Monoclinic Cs2KInBr4 from first principles

The starting structure is a calculated one from the Alexandria database (agm004775900).

The geometry is from r2SCAN (our DFT code, 500 eV cutoff) under symmetry constraints. Single-point runs followed with the hybrid HSE06 (our DFT code). Values from PBEsol (our DFT code) follow a separate relaxation.

Computing times, on virtual CPUs of a shared AMD EPYC server
Method | k-points | One run
r2SCAN (our DFT code) | 3×5×3 | 41 s on 1 CPU
PBEsol (our DFT code) | 3×5×3 | 21 s on 1 CPU
rSCAN (GPAW) | 3×5×3 | not given
TASK (VASP) | 3×5×3 | not given
HISS (our DFT code) | 2×3×2 | 45 s on 1 CPU
HSE06 (our DFT code) | 2×3×2 | 37 s on 1 CPU
One run is the wall time to compute the 8-atom cell from scratch, at fixed geometry with those k-points, plus any analysis of its bands, orbitals and charges, which differs between methods.

The formation energy's elemental references include the Br2 molecule.

Property | Method and value
Band gap (eV) | r2SCAN gives 3.31, HSE06 gives 3.78, PBEsol gives 2.82
Formation energy (eV/atom) | r2SCAN gives −1.766, PBEsol gives −1.575
Volume per atom (Å³) | r2SCAN gives 42.20, PBEsol gives 40.24
Bulk modulus (GPa) | PBEsol gives 15
Harmonic-mean electron mass (m_e) | r2SCAN gives 0.617, PBEsol gives 0.560
Long-wavelength refractive index | r2SCAN gives 1.72, PBEsol gives 1.80

In r2SCAN the gap is indirect; the valence edge is mainly Br p and In s; the conduction edge is mainly In p. TASK in the program VASP disagrees on the harmonic-mean electron mass, giving 0.791 m_e.

At 0 K, r2SCAN finds a vibration that is very soft or unstable.

data_Cs2KInBr4
_symmetry_space_group_name_H-M 'P2/m'
_symmetry_Int_Tables_number 10
_cell_length_a 8.528
_cell_length_b 4.914
_cell_length_c 8.535
_cell_angle_alpha 90
_cell_angle_beta 109.31
_cell_angle_gamma 90
loop_
_atom_site_label
_atom_site_fract_x
_atom_site_fract_y
_atom_site_fract_z
K1 0 0.5 0.5
Br1 0.2395 0 0.7225
Br2 0.2567 0.5 0.2766
In1 0.5 0 0.5
Cs1 0 0 0
Cs2 0.5 0.5 0

Cs has 6 Br at 3.60 to 3.62 Å; K has 6 Br at 3.35 Å; In has 6 Br at 3.37 Å.